Relaxed structures: In3Ga2As3Sb2

In In3Ga2As3Sb2, a fraction x of the As atoms was replaced by P. Every composition used one cell of 20 atoms with 6 of these sites, and the atoms and the lattice relaxed.

In3Ga2As3Sb2 (F222), relaxed in r2SCAN (VASP):
{"group": "F222", "cell": {"a": 6.115, "b": 6.115, "c": 30.706}, "sites": [["As", "4a", 0, 0, 0], ["As", "8g", 0, 0, 0.2002], ["Ga", "8h", 0.25, 0.25, 0.5436], ["In", "4d", 0.25, 0.25, 0.75], ["In", "8h", 0.25, 0.25, 0.1505], ["Sb", "8g", 0, 0, 0.4068]]}

In3Ga2As3Sb2 (started in F222), relaxed in GAM (VASP):
{"group": "I-4m2", "cell": {"a": 4.455, "c": 31.553}, "sites": [["As", "2a", 0, 0, 0], ["As", "4e", 0, 0, 0.2003], ["Ga", "4f", 0, 0.5, 0.5442], ["In", "2d", 0, 0.5, 0.75], ["In", "4f", 0, 0.5, 0.1506], ["Sb", "4e", 0, 0, 0.4062]]}

In3Ga2As2PSb2 (C2), relaxed in PBEsol (VASP) (doubtful: it relaxed to a cell whose proportions differ from the given one's by over 8%):
{"group": "C2", "cell": {"a": 6.049, "b": 30.352, "c": 6.049, "beta": 90.06}, "sites": [["As", "2a", 0, 0.2014, 0], ["As", "2a", 0, 0.9992, 0], ["As", "2b", 0, 0.301, 0.5], ["As", "2b", 0, 0.7002, 0.5], ["Ga", "4c", 0.2423, 0.4572, 0.2585], ["Ga", "4c", 0.2436, 0.5421, 0.7448], ["In", "4c", 0.2422, 0.849, 0.2411], ["In", "4c", 0.2454, 0.7514, 0.7521], ["In", "4c", 0.2467, 0.1504, 0.7509], ["P", "2a", 0, 0.7994, 0], ["P", "2b", 0, 0.5, 0.5], ["Sb", "2a", 0, 0.4071, 0], ["Sb", "2a", 0, 0.5926, 0], ["Sb", "2b", 0, 0.092, 0.5], ["Sb", "2b", 0, 0.9068, 0.5]]}

In3Ga2As2PSb2 (C2), relaxed in GAM (VASP):
{"group": "C2", "cell": {"a": 6.228, "b": 31.261, "c": 6.227, "beta": 90.07}, "sites": [["As", "2a", 0, 0.2018, 0], ["As", "2a", 0, 0.9991, 0], ["As", "2b", 0, 0.301, 0.5], ["As", "2b", 0, 0.7007, 0.5], ["Ga", "4c", 0.2394, 0.4567, 0.2611], ["Ga", "4c", 0.2413, 0.5423, 0.7426], ["In", "4c", 0.2397, 0.8485, 0.239], ["In", "4c", 0.2435, 0.752, 0.7543], ["In", "4c", 0.2459, 0.1507, 0.7508], ["P", "2a", 0, 0.7995, 0], ["P", "2b", 0, 0.4998, 0.5], ["Sb", "2a", 0, 0.4063, 0], ["Sb", "2a", 0, 0.5931, 0], ["Sb", "2b", 0, 0.0924, 0.5], ["Sb", "2b", 0, 0.9061, 0.5]]}

In6Ga4As3P3Sb4 (C222), relaxed in PBEsol (VASP) (doubtful: it relaxed to a cell whose proportions differ from the given one's by over 8%):
{"group": "C222", "cell": {"a": 6.028, "b": 30.237, "c": 6.028}, "sites": [["As", "2c", 0, 0.5, 0.5], ["As", "4g", 0, 0.2, 0], ["Ga", "8l", 0.2422, 0.0427, 0.243], ["In", "4k", 0.25, 0.25, 0.2566], ["In", "8l", 0.2407, 0.3482, 0.7429], ["P", "2a", 0, 0, 0], ["P", "4h", 0, 0.2984, 0.5], ["Sb", "4g", 0, 0.4069, 0], ["Sb", "4h", 0, 0.0936, 0.5]]}

In6Ga4As3P3Sb4 (C222), relaxed in GAM (VASP):
{"group": "C222", "cell": {"a": 6.191, "b": 31.064, "c": 6.193}, "sites": [["As", "2c", 0, 0.5, 0.5], ["As", "4g", 0, 0.2005, 0], ["Ga", "8l", 0.2395, 0.0432, 0.2403], ["In", "4k", 0.25, 0.25, 0.2602], ["In", "8l", 0.238, 0.3474, 0.7409], ["P", "2a", 0, 0, 0], ["P", "4h", 0, 0.298, 0.5], ["Sb", "4g", 0, 0.4061, 0], ["Sb", "4h", 0, 0.0945, 0.5]]}

In6Ga4AsP5Sb4 (C2), relaxed in PBEsol (VASP) (doubtful: it relaxed to a cell whose proportions differ from the given one's by over 8%):
{"group": "C2", "cell": {"a": 5.979, "b": 30.072, "c": 5.978, "beta": 90.05}, "sites": [["As", "2a", 0, 0.2012, 0], ["Ga", "4c", 0.2484, 0.0414, 0.248], ["Ga", "4c", 0.25, 0.458, 0.2515], ["In", "4c", 0.2438, 0.6519, 0.2564], ["In", "4c", 0.2458, 0.7514, 0.7456], ["In", "4c", 0.2487, 0.3476, 0.7518], ["P", "2a", 0, 0.7994, 0], ["P", "2a", 0, 0.9992, 0], ["P", "2b", 0, 0.2995, 0.5], ["P", "2b", 0, 0.5, 0.5], ["P", "2b", 0, 0.7018, 0.5], ["Sb", "2a", 0, 0.407, 0], ["Sb", "2a", 0, 0.5927, 0], ["Sb", "2b", 0, 0.0926, 0.5], ["Sb", "2b", 0, 0.9063, 0.5]]}

In6Ga4AsP5Sb4 (C2), relaxed in GAM (VASP):
{"group": "C2", "cell": {"a": 6.113, "b": 30.817, "c": 6.113, "beta": 90.05}, "sites": [["As", "2a", 0, 0.2018, 0], ["Ga", "4c", 0.2478, 0.0415, 0.2475], ["Ga", "4c", 0.2498, 0.4576, 0.2514], ["In", "4c", 0.2415, 0.6528, 0.2586], ["In", "4c", 0.2445, 0.7518, 0.7444], ["In", "4c", 0.2486, 0.3465, 0.7518], ["P", "2a", 0, 0.7991, 0], ["P", "2a", 0, 0.9991, 0], ["P", "2b", 0, 0.2991, 0.5], ["P", "2b", 0, 0.4999, 0.5], ["P", "2b", 0, 0.7026, 0.5], ["Sb", "2a", 0, 0.4061, 0], ["Sb", "2a", 0, 0.5933, 0], ["Sb", "2b", 0, 0.0933, 0.5], ["Sb", "2b", 0, 0.9054, 0.5]]}

In3Ga2P3Sb2 (F222), relaxed in r2SCAN (VASP):
{"group": "F222", "cell": {"a": 5.978, "b": 5.98, "c": 30.085}, "sites": [["Ga", "8h", 0.25, 0.25, 0.0421], ["In", "4c", 0.25, 0.25, 0.25], ["In", "8h", 0.25, 0.25, 0.653], ["P", "4a", 0, 0, 0], ["P", "8g", 0, 0, 0.2015], ["Sb", "8g", 0, 0, 0.4064]]}

In3Ga2P3Sb2 (started in F222), relaxed in PBEsol (VASP) (doubtful: it relaxed to a cell whose proportions differ from the given one's by over 8%):
{"group": "I-4m2", "cell": {"a": 4.212, "c": 29.969}, "sites": [["Ga", "4f", 0, 0.5, 0.042], ["In", "2c", 0, 0.5, 0.25], ["In", "4f", 0, 0.5, 0.6532], ["P", "2b", 0, 0, 0.5], ["P", "4e", 0, 0, 0.2985], ["Sb", "4e", 0, 0, 0.0936]]}

In3Ga2P3Sb2 (started in F222), relaxed in GAM (VASP):
{"group": "I-4m2", "cell": {"a": 4.298, "c": 30.659}, "sites": [["Ga", "4f", 0, 0.5, 0.5423], ["In", "2d", 0, 0.5, 0.75], ["In", "4f", 0, 0.5, 0.1545], ["P", "2a", 0, 0, 0], ["P", "4e", 0, 0, 0.2023], ["Sb", "4e", 0, 0, 0.4054]]}
